Relaxed structures: Co4AlSiO8

A uniaxial stress strained Co4AlSiO8 along [111]. Positive strain is tensile. The atoms and the rest of the lattice relaxed, so that the only stress is the imposed one.

Co4AlSiO8 (F-43m), -2.4% uniaxial strain along [111], spin-polarized, relaxed in PBE:
{"group": "R3m", "cell": {"a": 5.854, "c": 13.888}, "sites": [["Al", "3a", 0, 0, 0.0024], ["Co", "3a", 0, 0, 0.627], ["Co", "9b", 0.1731, 0.3462, 0.4574], ["O", "3a", 0, 0, 0.3705], ["O", "3a", 0, 0, 0.8751], ["O", "9b", 0.0007, 0.5003, 0.3743], ["O", "9b", 0.0221, 0.5111, 0.8767], ["Si", "3a", 0, 0, 0.25]]}

Co4AlSiO8 (F-43m), -1.2% uniaxial strain along [111], spin-polarized, relaxed in PBE:
{"group": "R3m", "cell": {"a": 5.832, "c": 14.059}, "sites": [["Al", "3a", 0, 0, 0.0012], ["Co", "3a", 0, 0, 0.6281], ["Co", "9b", 0.1728, 0.3456, 0.4572], ["O", "3a", 0, 0, 0.3692], ["O", "3a", 0, 0, 0.8751], ["O", "9b", 0.0003, 0.5002, 0.3746], ["O", "9b", 0.0207, 0.5103, 0.877], ["Si", "3a", 0, 0, 0.25]]}

Co4AlSiO8 (F-43m), +1.2% uniaxial strain along [111], spin-polarized, relaxed in PBE:
{"group": "R3m", "cell": {"a": 5.786, "c": 14.4}, "sites": [["Al", "3a", 0, 0, 0.9988], ["Co", "3a", 0, 0, 0.6304], ["Co", "9b", 0.1718, 0.3436, 0.4567], ["O", "3a", 0, 0, 0.3665], ["O", "3a", 0, 0, 0.875], ["O", "9b", 0.0177, 0.5088, 0.8778], ["O", "9b", 0.167, 0.334, 0.7087], ["Si", "3a", 0, 0, 0.25]]}

Co4AlSiO8 (F-43m), +2.4% uniaxial strain along [111], spin-polarized, relaxed in PBE:
{"group": "R3m", "cell": {"a": 5.765, "c": 14.571}, "sites": [["Al", "3a", 0, 0, 0.0019], ["Co", "3a", 0, 0, 0.3691], ["Co", "9b", 0.0099, 0.505, 0.8767], ["O", "3a", 0, 0, 0.1247], ["O", "3a", 0, 0, 0.6348], ["O", "9b", 0.0006, 0.5003, 0.6244], ["O", "9b", 0.1749, 0.3499, 0.4554], ["Si", "3a", 0, 0, 0.75]]}

Co4AlSiO8 (F-43m), +2.4% uniaxial strain along [111], other dimensions held, spin-polarized, relaxed in PBE:
{"group": "R3m", "cell": {"a": 5.809, "c": 14.571}, "sites": [["Al", "3a", 0, 0, 0.0013], ["Co", "3a", 0, 0, 0.3692], ["Co", "9b", 0.0117, 0.5059, 0.8768], ["O", "3a", 0, 0, 0.1247], ["O", "3a", 0, 0, 0.6344], ["O", "9b", 0.0005, 0.5003, 0.6246], ["O", "9b", 0.1756, 0.3512, 0.4554], ["Si", "3a", 0, 0, 0.75]]}
